VMoGe4 (Pmc21)

The starting structure is that of MoGe2 (Pnma), with 1/2 of the Mo replaced by V in one ordered arrangement.

The geometry is from r2SCAN (VASP, 500 eV cutoff) under symmetry constraints. Values from PBEsol (Quantum ESPRESSO) and the machine-learned potential PET-OMat-S follow a separate relaxation.

Computing times, on virtual CPUs of a shared server
Method | k-points | One run
r2SCAN (VASP) | 10×4×5 | not given
r2SCAN (GPAW) | 10×4×5 | 3.4 min on 8 CPUs
PBEsol (Quantum ESPRESSO) | 10×4×5 | not given
rSCAN (GPAW) | 10×4×5 | 3.8 min on 8 CPUs
PET-OMat-S | n/a | under 1 s on 1 CPU
One run is the wall time to compute the 12-atom cell from scratch, at fixed geometry with those k-points, plus any analysis of its bands, orbitals and charges, which differs between methods.

The density of states is a broadened average over interpolated bands, and can be 20% or more from the value at the Fermi level itself.

Orthorhombic, Pmc21 (No. 26), with a = 3.419 Å, b = 8.565 Å, c = 6.320 Å
V 2a (0, 0.079, 0.749)
Ge 2b (1/2, 0.111, 0.066), 2a (0, 0.621, 0.433), 2a (0, 0.203, 0.365), 2b (1/2, 0.711, 0.135)
Mo 2b (1/2, 0.421, 0.251)

Property | r2SCAN | PBEsol | PET-OMat-S
Formation energy (eV/atom) | −0.116 | −0.221 | −0.123
Volume per atom (Å³) | 15.42 | 15.19 | 15.80
Bulk modulus (GPa) | n/a | n/a | 139
Density of states within 0.4 eV of E_F (states/eV per atom) | 0.43 | 0.44 | n/a

It has no band gap in r2SCAN, and the states at the Fermi level are mainly V d and Mo d.

At 0 K, PET-OMat-S finds no imaginary vibration in a supercell of 24 atoms.